Computed properties of Ta2V3CN4 (I4/mmm)

This crystal was derived from Ta2Nb3CN4 (I4/mmm; itself made from NbN by substitution) by replacing Nb by V.

The DFT code relaxed the cell in PBEsol, with the DFT code's soft PAW datasets, plane waves to 420 eV, Gaussian smearing of 0.1 eV. A copy was also relaxed with the machine-learned potential PET-MAD-S 1.6.

Computing times, on virtual CPUs of a shared Intel Xeon (Granite Rapids) server
Method | k-points | One run
PBEsol | 10×10×10 | 71 s on 1 CPU
r2SCAN | 10×10×10 | 84 s on 1 CPU
PET-MAD-S 1.6 | n/a | under 1 s on 1 CPU
One run is the wall time to compute the 10-atom cell from scratch, at fixed geometry with those k-points, plus any analysis of its bands, orbitals and charges, which differs between methods.

The density of states is a broadened average over interpolated bands, and can be 20% or more from the value at the Fermi level itself. The formation energy's elemental references include diamond-cubic C.

data_Ta2V3CN4
_symmetry_space_group_name_H-M 'I4/mmm'
_symmetry_Int_Tables_number 139
_cell_length_a 2.981
_cell_length_b 2.981
_cell_length_c 21.274
_cell_angle_alpha 90
_cell_angle_beta 90
_cell_angle_gamma 90
loop_
_atom_site_label
_atom_site_fract_x
_atom_site_fract_y
_atom_site_fract_z
C1 0 0 0
N1 0 0 0.402
N2 0 0 0.1915
V1 0 0 0.0895
V2 0 0 0.5
Ta1 0 0 0.2994

Method | Formation energy (eV/atom) | Volume per atom (Å³) | Bulk modulus (GPa) | Density of states at E_F (states/eV per atom)
PBEsol | −0.997 | 9.45 | n/a | 0.64
PET-MAD-S 1.6 | −1.025 | 9.61 | 276 | n/a

It has no band gap in PBEsol, and the states at the Fermi level are mainly V d.

At 0 K, PET-MAD-S 1.6 finds it unstable, with imaginary vibration in a supercell of 40 atoms (down to 182i cm⁻¹).